Relaxed structures: CsRbPdS2

In CsRbPdS2, a fraction x of the Rb atoms was replaced by Tl. Every composition used one cell of 10 atoms with 2 of these sites, and the atoms and the lattice relaxed.

CsRbPdS2 (Imm2), relaxed in HSEsol:
{"group": "Imm2", "cell": {"a": 3.637, "b": 7.367, "c": 10.026}, "sites": [["Cs", "2a", 0, 0, 0.0011], ["Pd", "2b", 0, 0.5, 0.1886], ["Rb", "2a", 0, 0, 0.3791], ["S", "4d", 0, 0.2046, 0.6885]]}

Cs2RbTlPd2S4 (Cm), relaxed in PBEsol:
{"group": "Cm", "cell": {"a": 10.538, "b": 7.465, "c": 7.3, "beta": 110.79}, "sites": [["Cs", "2a", 0.012, 0, 0.5028], ["Cs", "2a", 0.4922, 0.5, 0.995], ["Pd", "2a", 0.1822, 0.5, 0.5913], ["Pd", "2a", 0.1824, 0.5, 0.093], ["Rb", "2a", 0.3725, 0, 0.1861], ["S", "4b", 0.1777, 0.2972, 0.8404], ["S", "4b", 0.189, 0.3002, 0.3452], ["Tl", "2a", 0.4168, 0, 0.7064]]}

Cs2RbTlPd2S4 (Cm), relaxed in HSEsol:
{"group": "Cm", "cell": {"a": 10.527, "b": 7.542, "c": 7.253, "beta": 110.56}, "sites": [["Cs", "2a", 0.0132, 0, 0.5031], ["Cs", "2a", 0.4922, 0.5, 0.9953], ["Pd", "2a", 0.1822, 0.5, 0.0929], ["Pd", "2a", 0.1825, 0.5, 0.5907], ["Rb", "2a", 0.3706, 0, 0.1861], ["S", "4b", 0.1769, 0.2984, 0.8399], ["S", "4b", 0.1885, 0.3017, 0.3443], ["Tl", "2a", 0.4199, 0, 0.7092]]}

CsTlPdS2 (Cm), relaxed in PBEsol:
{"group": "Cm", "cell": {"a": 10.261, "b": 7.566, "c": 3.631, "beta": 110.7}, "sites": [["Cs", "2a", 0.0052, 0, 0.0053], ["Pd", "2a", 0.1787, 0.5, 0.1786], ["S", "4b", 0.1794, 0.3005, 0.6793], ["Tl", "2a", 0.4029, 0, 0.4033]]}

CsTlPdS2 (Cm), relaxed in r2SCAN:
{"group": "Cm", "cell": {"a": 10.409, "b": 7.843, "c": 3.661, "beta": 110.58}, "sites": [["Cs", "2a", 0.006, 0, 0.0061], ["Pd", "2a", 0.1773, 0.5, 0.1772], ["S", "4b", 0.1775, 0.3042, 0.6774], ["Tl", "2a", 0.4074, 0, 0.4075]]}

CsTlPdS2 (Cm), relaxed in HSEsol:
{"group": "Cm", "cell": {"a": 10.242, "b": 7.678, "c": 3.616, "beta": 110.66}, "sites": [["Cs", "2a", 0.4934, 0.5, 0.9937], ["Pd", "2a", 0.3215, 0, 0.8216], ["S", "4b", 0.3223, 0.1968, 0.3224], ["Tl", "2a", 0.0948, 0.5, 0.5941]]}
